Computed properties of Fe3Co4Ga (P4/mmm)

The starting structure is a calculated one from the Alexandria database (agm005947259).

How was it computed?
The geometry is from PBEsol (VASP, 500 eV cutoff) under symmetry constraints. Single-point runs followed with r2SCAN+SOC (VASP). Values from the machine-learned potential MACE-MPA-0 follow a separate relaxation.

Computing times, on virtual CPUs of a shared Intel Xeon server
Method | k-points | One run
PBEsol (VASP) | 10×10×7 | not given
r2SCAN+SOC (VASP) | 10×10×7 | not given
r2SCAN (GPAW) | 10×10×7 | 7.5 min on 8 CPUs
MACE-MPA-0 | n/a | under 1 s on 1 CPU
PBEsol+DMFT (w2dynamics) | 12×12×8 | not given
One run is the wall time to compute the 8-atom cell from scratch, at fixed geometry with those k-points, plus any analysis of its bands, orbitals and charges, which differs between methods. DMFT's k-points and times are for primitive cells, which can have fewer atoms, and one run covers its bands and all the iterations of its loop.

The anisotropy is the energy with the spins across an axis, as a mean over such directions, less that with them along it. Here that axis is the crystal's main axis of symmetry. It is the spin-orbit part alone, with no dipolar or shape energy, for a perfectly ordered crystal at 0 K, from the magnetic force theorem on a finer k-mesh than the one listed (in the first method, 16×16×12). In tests on 17 metals, PBEsol gave the measured sign for 16, but came within a factor of two for only 10. The spins were started parallel, and another order may lie lower.

Where are the atoms?
The crystal is tetragonal (P4/mmm). Its primitive cell in fractional coordinates:
a, b, c = 3.971, 3.971, 5.632 Å; α, β, γ = 90°, 90°, 90°
Fe 0 0 0
Fe 0 0 0.5
Fe 0.5 0.5 0
Co 0 0.5 0.2444
Co 0 0.5 0.7556
Co 0.5 0 0.2444
Co 0.5 0 0.7556
Ga 0.5 0.5 0.5

What is known of its stability?
At 0 K, MACE-MPA-0 finds no imaginary vibration in a supercell of 64 atoms.

What does the calculation predict?
Method | Formation energy (eV/atom) | Spin moment per atom (μB) | Volume per atom (Å³) | Magnetocrystalline anisotropy (positive for an easy axis), in meV/atom
PBEsol | −0.128 | 1.76 | 11.10 | −0.009
r2SCAN+SOC | n/a | 1.87 | n/a | n/a
MACE-MPA-0 | −0.136 | n/a | 11.77 | n/a

It has no band gap in PBEsol, and the states at the Fermi level are mainly Fe d and Co d. Dynamical mean-field theory (PBEsol+DMFT in w2dynamics; U = 7.3 eV and J = 0.88 eV on Co d; U = 6.6 eV and J = 0.82 eV on Fe d) describes the paramagnet at 600 K. Such results depend on U and J. The paramagnet is a bad metal, in which d electrons of Fe scatter too strongly to form quasiparticles, so it has no mass enhancement. It has unscreened d moments of up to 2.5 μB.